Relaxed structures: NiZn

In NiZn, every Zn atom was replaced by Al or Ru. Each began in the structure of NiZn, and the atoms and the lattice relaxed within its symmetry.

NiAl (P4/mmm), held on the lattice of NiZn, spin-polarized, relaxed in PBEsol (VASP):
{"group": "P4/mmm", "cell": {"a": 2.669, "c": 3.228}, "sites": [["Al", "1d", 0.5, 0.5, 0.5], ["Ni", "1a", 0, 0, 0]]}

NiAl (P4/mmm), held on the lattice of NiZn, spin-polarized, relaxed in PBE (ABINIT):
{"group": "P4/mmm", "cell": {"a": 2.717, "c": 3.28}, "sites": [["Al", "1d", 0.5, 0.5, 0.5], ["Ni", "1a", 0, 0, 0]]}

NiAl (P4/mmm), held on the lattice of NiZn, spin-polarized, relaxed in r2SCAN (VASP):
{"group": "P4/mmm", "cell": {"a": 2.694, "c": 3.203}, "sites": [["Al", "1d", 0.5, 0.5, 0.5], ["Ni", "1a", 0, 0, 0]]}
